Relaxed structures: MgCdTe2

In MgCdTe2, a fraction x of the Mg atoms was replaced by Hg. Every composition used one cell of 8 atoms with 2 of these sites, and the atoms and the lattice relaxed.

HgCdTe2 (I-42d), relaxed in PBEsol:
{"group": "I-42d", "cell": {"a": 6.498, "c": 13.011}, "sites": [["Cd", "4b", 0, 0, 0.5], ["Hg", "4a", 0, 0, 0], ["Te", "8d", 0.249, 0.75, 0.625]]}
